Relaxed structures: Ba3P6N8O6

Shear strain was applied to Ba3P6N8O6 between [1-100] and [11-20]. The strain is the decrease of the right angle between them, in hundredths of a radian. Only the atoms relaxed in the strained cells.

Ba3P6N8O6 (P-3), relaxed in PBEsol (VASP):
{"group": "P-3", "cell": {"a": 7.409, "c": 6.318}, "sites": [["Ba", "1b", 0, 0, 0.5], ["Ba", "2d", "1/3", "2/3", 0.6159], ["N", "2d", "1/3", "2/3", 0.0734], ["N", "6g", 0.0232, 0.3289, 0.9002], ["O", "6g", 0.0751, 0.3673, 0.3235], ["P", "6g", 0.1754, 0.4001, 0.1036]]}

Ba3P6N8O6 (P-3), +1.5% shear strain between [1-100] and [11-20], relaxed in PBEsol (VASP):
{"group": "P-1", "cell": {"a": 6.318, "b": 7.36, "c": 7.409, "alpha": 119.35, "beta": 90.0, "gamma": 90.0}, "sites": [["Ba", "1d", 0.5, 0, 0], ["Ba", "2i", 0.3842, 0.333, 0.6661], ["N", "2i", 0.0733, 0.6671, 0.333], ["N", "2i", 0.0982, 0.0237, 0.3286], ["N", "2i", 0.0995, 0.3046, 0.9779], ["N", "2i", 0.1016, 0.6688, 0.6925], ["O", "2i", 0.3229, 0.7095, 0.0756], ["O", "2i", 0.323, 0.3665, 0.2922], ["O", "2i", 0.3247, 0.9246, 0.6305], ["P", "2i", 0.1029, 0.7765, 0.1751], ["P", "2i", 0.103, 0.4001, 0.225], ["P", "2i", 0.1048, 0.8239, 0.5983]]}

Ba3P6N8O6 (P-3), +3% shear strain between [1-100] and [11-20], relaxed in PBEsol (VASP):
{"group": "P-1", "cell": {"a": 6.318, "b": 7.313, "c": 7.409, "alpha": 118.71, "beta": 90.0, "gamma": 90.0}, "sites": [["Ba", "1d", 0.5, 0, 0], ["Ba", "2i", 0.3843, 0.3327, 0.6654], ["N", "2i", 0.0732, 0.6675, 0.3327], ["N", "2i", 0.0967, 0.0241, 0.3282], ["N", "2i", 0.0992, 0.3035, 0.9789], ["N", "2i", 0.1034, 0.6666, 0.691], ["O", "2i", 0.3222, 0.7111, 0.0762], ["O", "2i", 0.3225, 0.3657, 0.2921], ["O", "2i", 0.3258, 0.9243, 0.6284], ["P", "2i", 0.1022, 0.7776, 0.1747], ["P", "2i", 0.1024, 0.4001, 0.2252], ["P", "2i", 0.106, 0.8234, 0.5969]]}

Ba3P6N8O6 (P-3), +4.5% shear strain between [1-100] and [11-20], relaxed in PBEsol (VASP):
{"group": "P-1", "cell": {"a": 6.318, "b": 7.265, "c": 7.41, "alpha": 118.05, "beta": 90.0, "gamma": 90.0}, "sites": [["Ba", "1d", 0.5, 0, 0], ["Ba", "2i", 0.3845, 0.3323, 0.6647], ["N", "2i", 0.073, 0.6679, 0.3325], ["N", "2i", 0.0952, 0.0246, 0.3279], ["N", "2i", 0.0989, 0.3022, 0.9799], ["N", "2i", 0.1052, 0.6644, 0.6895], ["O", "2i", 0.3215, 0.7127, 0.0768], ["O", "2i", 0.322, 0.3649, 0.292], ["O", "2i", 0.3268, 0.924, 0.6263], ["P", "2i", 0.1015, 0.7788, 0.1744], ["P", "2i", 0.1017, 0.4, 0.2254], ["P", "2i", 0.1071, 0.8228, 0.5954]]}
